Relaxed structures: Fe3Ge

In Fe3Ge, one Ge atom in 6 was replaced by Mn, Co or Ni. All runs used one cell of 24 atoms, in which the atoms and the lattice relaxed.

Mn substituting for Ge in Fe3Ge (P63/mmc), 1 in 6, spin-polarized, relaxed in PBEsol (doubtful):
{"group": "R32", "cell": {"a": 8.728, "c": 12.314}, "sites": [["Fe", "9d", 0, 0.8293, 0], ["Fe", "9e", 0, 0.5045, 0.5], ["Fe", "18f", 0.0008, 0.8296, 0.6646], ["Fe", "18f", 0.0019, 0.5057, 0.1668], ["Ge", "6c", 0, 0, 0.1685], ["Ge", "9d", 0, 0.3356, 0], ["Mn", "3b", 0, 0, 0.5]]}

Mn substituting for Ge in Fe3Ge (P63/mmc), 1 in 6, spin-polarized, relaxed in HSE06 (doubtful):
{"group": "R32", "cell": {"a": 9.1, "c": 13.337}, "sites": [["Fe", "9d", 0, 0.8286, 0], ["Fe", "9e", 0, 0.5059, 0.5], ["Fe", "18f", 0.0009, 0.8287, 0.6654], ["Fe", "18f", 0.0009, 0.5054, 0.8337], ["Ge", "6c", 0, 0, 0.1678], ["Ge", "9d", 0, 0.3344, 0], ["Mn", "3b", 0, 0, 0.5]]}

Co substituting for Ge in Fe3Ge (P63/mmc), 1 in 6, spin-polarized, relaxed in PBEsol:
{"group": "R32", "cell": {"a": 8.723, "c": 12.286}, "sites": [["Co", "3a", 0, 0, 0], ["Fe", "9d", 0, 0.5049, 0], ["Fe", "9e", 0, 0.8279, 0.5], ["Fe", "18f", 0.0006, 0.8314, 0.1642], ["Fe", "18f", 0.0017, 0.5059, 0.6666], ["Ge", "6c", 0, 0, 0.332], ["Ge", "9e", 0, 0.3355, 0.5]]}

Co substituting for Ge in Fe3Ge (P63/mmc), 1 in 6, spin-polarized, relaxed in HSE06 (doubtful):
{"group": "R32", "cell": {"a": 9.026, "c": 13.36}, "sites": [["Co", "3a", 0, 0, 0], ["Fe", "9d", 0, 0.5103, 0], ["Fe", "9e", 0, 0.828, 0.5], ["Fe", "18f", 0.0007, 0.8319, 0.8344], ["Fe", "18f", 0.0046, 0.5043, 0.6668], ["Ge", "6c", 0, 0, 0.3326], ["Ge", "9e", 0, 0.333, 0.5]]}

Ni substituting for Ge in Fe3Ge (P63/mmc), 1 in 6, spin-polarized, relaxed in PBEsol:
{"group": "R32", "cell": {"a": 8.743, "c": 12.311}, "sites": [["Fe", "9d", 0, 0.5054, 0], ["Fe", "9e", 0, 0.8283, 0.5], ["Fe", "18f", 0.0006, 0.8303, 0.1647], ["Fe", "18f", 0.0018, 0.506, 0.6668], ["Ge", "6c", 0, 0, 0.3322], ["Ge", "9e", 0, 0.3351, 0.5], ["Ni", "3a", 0, 0, 0]]}

Ni substituting for Ge in Fe3Ge (P63/mmc), 1 in 6, spin-polarized, relaxed in HSE06 (doubtful):
{"group": "R32", "cell": {"a": 9.022, "c": 13.278}, "sites": [["Fe", "9d", 0, 0.8295, 0], ["Fe", "9e", 0, 0.5177, 0.5], ["Fe", "18f", 0.0019, 0.8333, 0.6648], ["Fe", "18f", 0.0029, 0.4996, 0.1673], ["Ge", "6c", 0, 0, 0.1671], ["Ge", "9d", 0, 0.3347, 0], ["Ni", "3b", 0, 0, 0.5]]}
